Relaxed structures: NbMo3S7Se

One point defect at a time was put into NbMo3S7Se: S vacancy (site 2 of 7); Mo vacancy (next to 5 S and 1 Se); Mo vacancy (next to 6 S). The perfect cell has 24 atoms. Its lattice was held, and the atoms relaxed.

A neutral S vacancy (site 2 of 7) in NbMo3S7Se (Cm), 24-atom cell, relaxed in r2SCAN+D3(BJ):
23
Lattice="0 6.4634 0 1.1333 -3.2317 -5.4826 -11.4599 1.6158 -5.2255" pbc="T T T"
S -8.906 3.232 -9.456
S -8.959 0 -9.434
Mo -7.63 1.624 -8.266
Mo -7.63 4.84 -8.266
S -3.255 -1.616 -7.32
S -3.254 1.616 -7.32
Se -9.672 1.589 -6.775
Se -9.672 4.875 -6.774
S -6.556 1.627 -6.108
S -6.555 4.836 -6.108
Mo -8.224 3.232 -5.488
Mo -8.208 6.463 -5.47
Mo -2.087 -1.615 -5.214
Mo -2.089 1.615 -5.213
S -3.781 -0.001 -4.626
S -3.783 3.233 -4.625
S -0.769 0.001 -4.002
S -0.77 3.231 -4.001
S -7.085 3.232 -3.378
Nb -2.661 0.001 -2.44
Nb -2.662 3.231 -2.441
S -1.318 1.616 -1.204
S -1.32 4.848 -1.201

A neutral S vacancy (site 2 of 7) in NbMo3S7Se (Cm), 24-atom cell, relaxed in rVV10:
23
Lattice="0 6.5541 0 1.1496 -3.2771 -5.561 -11.5468 1.6385 -5.2841" pbc="T T T"
S -9.027 0 -9.559
S -8.973 3.277 -9.581
Mo -7.678 1.647 -8.373
Mo -7.678 4.908 -8.373
S -3.28 -1.638 -7.42
S -3.28 1.638 -7.42
Se -9.762 1.614 -6.862
Se -9.761 4.94 -6.863
S -6.589 1.65 -6.184
S -6.589 4.905 -6.184
Mo -8.28 3.277 -5.554
Mo -8.265 6.554 -5.538
Mo -2.097 -1.638 -5.281
Mo -2.1 1.638 -5.28
S -3.818 -0.001 -4.686
S -3.819 3.278 -4.685
S -0.759 0.001 -4.052
S -0.759 3.276 -4.052
S -7.124 3.277 -3.413
Nb -2.681 0 -2.473
Nb -2.68 3.277 -2.474
S -1.319 1.638 -1.217
S -1.321 4.916 -1.215

A neutral Mo vacancy (next to 5 S and 1 Se) in NbMo3S7Se (Cm), 24-atom cell, relaxed in r2SCAN+D3(BJ) (doubtful: the cell, or its vacuum, may be too small for this result):
23
Lattice="0 6.4634 0 1.1333 -3.2317 -5.4826 -11.4599 1.6158 -5.2255" pbc="T T T"
S -9.027 3.615 -9.81
S -8.755 0.293 -9.247
Mo -7.581 4.939 -8.338
S -3.258 -1.631 -7.311
S -3.26 1.6 -7.317
Se -9.585 4.767 -6.795
Se -9.93 1.546 -6.285
S -6.688 1.573 -6.306
S -6.501 4.765 -6.168
Mo -8.091 6.454 -5.506
Mo -8.178 3.206 -5.347
Mo -2.092 -1.625 -5.206
Mo -2.095 1.602 -5.208
S -3.792 -0.011 -4.623
S -3.783 3.22 -4.629
S -0.768 -0.008 -3.991
S -0.772 3.222 -3.999
S -6.874 3.047 -3.436
S -7.233 6.348 -3.414
Nb -2.672 -0.012 -2.443
Nb -2.676 3.214 -2.444
S -1.326 1.607 -1.198
S -1.339 4.824 -1.209

A neutral Mo vacancy (next to 5 S and 1 Se) in NbMo3S7Se (Cm), 24-atom cell, relaxed in rVV10 (doubtful: the cell, or its vacuum, may be too small for this result):
23
Lattice="0 6.5541 0 1.1496 -3.2771 -5.561 -11.5468 1.6385 -5.2841" pbc="T T T"
S -9.09 3.655 -9.924
S -8.83 0.297 -9.373
Mo -7.638 5.014 -8.445
S -3.282 -1.659 -7.409
S -3.286 1.618 -7.416
Se -9.678 4.845 -6.881
Se -10.011 1.575 -6.385
S -6.727 1.602 -6.393
S -6.539 4.839 -6.247
Mo -8.144 6.552 -5.571
Mo -8.239 3.257 -5.415
Mo -2.1 -1.652 -5.27
Mo -2.105 1.62 -5.274
S -3.827 -0.016 -4.682
S -3.818 3.261 -4.688
S -0.756 -0.013 -4.04
S -0.762 3.262 -4.047
S -6.916 3.096 -3.477
S -7.27 6.447 -3.448
Nb -2.69 -0.017 -2.474
Nb -2.695 3.256 -2.476
S -1.328 1.625 -1.211
S -1.342 4.886 -1.222

A neutral Mo vacancy (next to 6 S) in NbMo3S7Se (Cm), 24-atom cell, relaxed in r2SCAN+D3(BJ) (doubtful: the cell, or its vacuum, may be too small for this result):
23
Lattice="0 6.4634 0 1.1333 -3.2317 -5.4826 -11.4599 1.6158 -5.2255" pbc="T T T"
S -8.932 0 -9.45
S -8.965 3.231 -9.434
Mo -7.639 1.616 -8.232
Mo -7.645 4.847 -8.229
S -3.293 -1.616 -7.403
Se -9.678 1.615 -6.726
Se -9.681 4.847 -6.722
S -6.541 1.61 -6.084
S -6.538 4.853 -6.082
Mo -8.206 3.23 -5.464
Mo -8.22 6.464 -5.455
Mo -2.176 -1.615 -5.246
S -3.554 0.104 -4.754
S -3.554 3.129 -4.755
S -0.563 -0.569 -3.805
S -0.563 3.803 -3.805
S -7.083 3.225 -3.338
S -7.09 6.469 -3.336
Nb -2.743 -0.142 -2.494
Nb -2.743 3.374 -2.494
S -4.586 4.848 -2.167
S -1.414 1.616 -1.333
S -1.562 4.848 -1.001

A neutral Mo vacancy (next to 6 S) in NbMo3S7Se (Cm), 24-atom cell, relaxed in rVV10 (doubtful: the cell, or its vacuum, may be too small for this result):
23
Lattice="0 6.5541 0 1.1496 -3.2771 -5.561 -11.5468 1.6385 -5.2841" pbc="T T T"
S -9 0 -9.575
S -9.037 3.276 -9.558
Mo -7.69 1.638 -8.339
Mo -7.696 4.915 -8.337
S -3.32 -1.638 -7.504
Se -9.768 1.639 -6.813
Se -9.771 4.914 -6.809
S -6.576 1.632 -6.161
S -6.574 4.921 -6.159
Mo -8.262 3.275 -5.53
Mo -8.28 6.554 -5.522
Mo -2.191 -1.639 -5.322
S -3.581 0.108 -4.81
S -3.586 3.172 -4.807
S -0.557 -0.572 -3.865
S -0.557 3.847 -3.864
S -7.126 3.27 -3.374
S -7.133 6.56 -3.372
Nb -2.761 -0.141 -2.52
Nb -2.762 3.421 -2.519
S -4.624 4.918 -2.181
S -1.415 1.64 -1.351
S -1.555 4.918 -1.014
